Crystal record: SrYZn (I4/mmm)

This crystal was modelled from SrYGa (I4/mmm) by replacing Ga by Zn.

Structure relaxed by r2SCAN in our DFT code. Relaxed separately: the hybrid HSE06 (our DFT code).

Computing times, on virtual CPUs of a shared AMD EPYC server
Method | k-points | One run
r2SCAN (our DFT code) | 8×8×8 | 61 s on 1 CPU
r2SCAN (GPAW) | 8×8×8 | not given
r2SCAN+SOC (our DFT code) | 8×8×8 | 68 s on 2 CPUs
HSE06 (our DFT code) | 7×7×7 | 31 s on 8 CPUs
One run is the wall time to compute the 6-atom cell from scratch, at fixed geometry with those k-points, plus any analysis of its bands, orbitals and charges, which differs between methods.

HSE06 tends to make a metal's bands too wide and its moments too large, so a GGA is often nearer to measurement.

The crystal is tetragonal (I4/mmm). Its primitive cell in extended XYZ format, in Å:
6
Lattice="-4.9641 0 0 0 4.9641 0 2.4821 -2.4821 -7.8376" pbc="T T T"
Zn -2.482 2.482 -1.701
Zn 0 0 -6.137
Sr -2.482 2.482 -4.944
Sr 0 0 -2.894
Y 0 2.482 0
Y -2.482 0 0

Property | r2SCAN | HSE06
Formation energy (eV/atom) | −0.127 | −0.098
Volume per atom (Å³) | 32.19 | 33.22

It has no band gap in r2SCAN. It has none in HSE06 either.

At 0 K, PBEsol in our DFT code finds no imaginary vibration in a supercell of 162 atoms.